Relaxed structures: Mn5C2

In Mn5C2, every C atom was replaced by B, Si or Ge. Each began in the structure of Mn5C2, and the atoms and the lattice relaxed within its symmetry.

Mn5C2 (C2/c), relaxed in r2SCAN:
{"group": "C2/c", "cell": {"a": 11.446, "b": 4.437, "c": 4.881, "beta": 97.3}, "sites": [["C", "8f", 0.1135, 0.1858, 0.5838], ["Mn", "4e", 0, 0.0815, 0.25], ["Mn", "8f", 0.0979, 0.4139, 0.9204], ["Mn", "8f", 0.2166, 0.0967, 0.3025]]}

Mn5C2 (C2/c), relaxed in PBEsol:
{"group": "C2/c", "cell": {"a": 11.394, "b": 4.422, "c": 4.869, "beta": 97.4}, "sites": [["C", "8f", 0.1136, 0.187, 0.5832], ["Mn", "4e", 0, 0.0807, 0.25], ["Mn", "8f", 0.0976, 0.4119, 0.9206], ["Mn", "8f", 0.2167, 0.096, 0.3029]]}

Mn5Si2 (C2/m), spin-polarized, relaxed in PBEsol:
{"group": "C2/m", "cell": {"a": 6.759, "b": 3.899, "c": 6.039, "beta": 111.86}, "sites": [["Mn", "2a", 0, 0, 0], ["Mn", "4i", 0.0693, 0.5, 0.707], ["Mn", "4i", 0.1432, 0, 0.429], ["Si", "4i", 0.2153, 0.5, 0.1463]]}

Mn5Ge2 (C2/c), spin-polarized, relaxed in PBEsol (doubtful):
{"group": "C2/c", "cell": {"a": 11.72, "b": 4.253, "c": 6.57, "beta": 94.89}, "sites": [["Ge", "8f", 0.0837, 0.1924, 0.1081], ["Mn", "4e", 0, 0.327, 0.75], ["Mn", "8f", 0.151, 0.3164, 0.4675], ["Mn", "8f", 0.2089, 0.1812, 0.8205]]}

Mn5B2 (C2/c), held on the lattice of Mn5C2, relaxed in r2SCAN:
{"group": "C2/c", "cell": {"a": 11.445, "b": 4.438, "c": 4.881, "beta": 97.3}, "sites": [["B", "8f", 0.1111, 0.1796, 0.5847], ["Mn", "4e", 0, 0.104, 0.25], ["Mn", "8f", 0.0944, 0.3987, 0.9349], ["Mn", "8f", 0.2212, 0.1058, 0.3032]]}

Mn5B2 (C2/c), held on the lattice of Mn5C2, relaxed in PBEsol:
{"group": "C2/c", "cell": {"a": 11.394, "b": 4.422, "c": 4.869, "beta": 97.4}, "sites": [["B", "8f", 0.1112, 0.1803, 0.585], ["Mn", "4e", 0, 0.103, 0.25], ["Mn", "8f", 0.0944, 0.3983, 0.9349], ["Mn", "8f", 0.2215, 0.105, 0.3035]]}
